Relaxed structures: BeS

Hydrostatic pressure was applied to BeS. The atoms and the lattice relaxed at each pressure.

BeS (P63mc), relaxed in AM05 (ABINIT):
{"group": "P6_3mc", "cell": {"a": 3.417, "c": 5.629}, "sites": [["Be", "2b", "1/3", "2/3", 0], ["S", "2b", "1/3", "2/3", 0.3741]]}

BeS (P63mc), relaxed in SCAN+rVV10 (VASP):
{"group": "P6_3mc", "cell": {"a": 3.424, "c": 5.642}, "sites": [["Be", "2b", "1/3", "2/3", 0.0005], ["S", "2b", "1/3", "2/3", 0.3736]]}

BeS (P63mc), relaxed in HSEsol (VASP):
{"group": "P6_3mc", "cell": {"a": 3.406, "c": 5.615}, "sites": [["Be", "2b", "1/3", "2/3", 0.0001], ["S", "2b", "1/3", "2/3", 0.374]]}

BeS (P63mc), at 1.5 GPa, relaxed in r2SCAN (VASP):
{"group": "P6_3mc", "cell": {"a": 3.419, "c": 5.639}, "sites": [["Be", "2b", "1/3", "2/3", 0.0001], ["S", "2b", "1/3", "2/3", 0.374]]}

BeS (P63mc), at 1.5 GPa, relaxed in PBEsol (Quantum ESPRESSO):
{"group": "P6_3mc", "cell": {"a": 3.393, "c": 5.596}, "sites": [["Be", "2b", "1/3", "2/3", 0.0002], ["S", "2b", "1/3", "2/3", 0.3739]]}

BeS (P63mc), at 1.5 GPa, relaxed in AM05 (ABINIT):
{"group": "P6_3mc", "cell": {"a": 3.399, "c": 5.601}, "sites": [["Be", "2b", "1/3", "2/3", 0.0001], ["S", "2b", "1/3", "2/3", 0.374]]}

BeS (P63mc), at 1.5 GPa, relaxed in SCAN+rVV10 (VASP):
{"group": "P6_3mc", "cell": {"a": 3.406, "c": 5.616}, "sites": [["Be", "2b", "1/3", "2/3", 0.0005], ["S", "2b", "1/3", "2/3", 0.3736]]}

BeS (P63mc), at 1.5 GPa, relaxed in HSEsol (VASP):
{"group": "P6_3mc", "cell": {"a": 3.389, "c": 5.589}, "sites": [["Be", "2b", "1/3", "2/3", 0.0001], ["S", "2b", "1/3", "2/3", 0.374]]}

BeS (P63mc), at 3 GPa, relaxed in r2SCAN (VASP):
{"group": "P6_3mc", "cell": {"a": 3.403, "c": 5.613}, "sites": [["Be", "2b", "1/3", "2/3", 0.0002], ["S", "2b", "1/3", "2/3", 0.3739]]}

BeS (P63mc), at 3 GPa, relaxed in PBEsol (Quantum ESPRESSO):
{"group": "P6_3mc", "cell": {"a": 3.377, "c": 5.571}, "sites": [["Be", "2b", "1/3", "2/3", 0.0002], ["S", "2b", "1/3", "2/3", 0.3739]]}

BeS (P63mc), at 3 GPa, relaxed in AM05 (ABINIT):
{"group": "P6_3mc", "cell": {"a": 3.382, "c": 5.575}, "sites": [["Be", "2b", "1/3", "2/3", 0.0001], ["S", "2b", "1/3", "2/3", 0.374]]}

BeS (P63mc), at 3 GPa, relaxed in SCAN+rVV10 (VASP):
{"group": "P6_3mc", "cell": {"a": 3.39, "c": 5.591}, "sites": [["Be", "2b", "1/3", "2/3", 0.0006], ["S", "2b", "1/3", "2/3", 0.3735]]}

BeS (P63mc), at 3 GPa, relaxed in HSEsol (VASP):
{"group": "P6_3mc", "cell": {"a": 3.373, "c": 5.564}, "sites": [["Be", "2b", "1/3", "2/3", 0.0002], ["S", "2b", "1/3", "2/3", 0.3739]]}

BeS (P63mc), at 4.5 GPa, relaxed in r2SCAN (VASP):
{"group": "P6_3mc", "cell": {"a": 3.387, "c": 5.589}, "sites": [["Be", "2b", "1/3", "2/3", 0.0002], ["S", "2b", "1/3", "2/3", 0.3739]]}

BeS (P63mc), at 4.5 GPa, relaxed in PBEsol (Quantum ESPRESSO):
{"group": "P6_3mc", "cell": {"a": 3.361, "c": 5.548}, "sites": [["Be", "2b", "1/3", "2/3", 0.0003], ["S", "2b", "1/3", "2/3", 0.3738]]}

BeS (P63mc), at 4.5 GPa, relaxed in AM05 (ABINIT):
{"group": "P6_3mc", "cell": {"a": 3.366, "c": 5.551}, "sites": [["Be", "2b", "1/3", "2/3", 0.0002], ["S", "2b", "1/3", "2/3", 0.3739]]}

BeS (P63mc), at 4.5 GPa, relaxed in SCAN+rVV10 (VASP):
{"group": "P6_3mc", "cell": {"a": 3.374, "c": 5.567}, "sites": [["Be", "2b", "1/3", "2/3", 0.0006], ["S", "2b", "1/3", "2/3", 0.3735]]}

BeS (P63mc), at 4.5 GPa, relaxed in HSEsol (VASP):
{"group": "P6_3mc", "cell": {"a": 3.358, "c": 5.541}, "sites": [["Be", "2b", "1/3", "2/3", 0.0002], ["S", "2b", "1/3", "2/3", 0.3739]]}
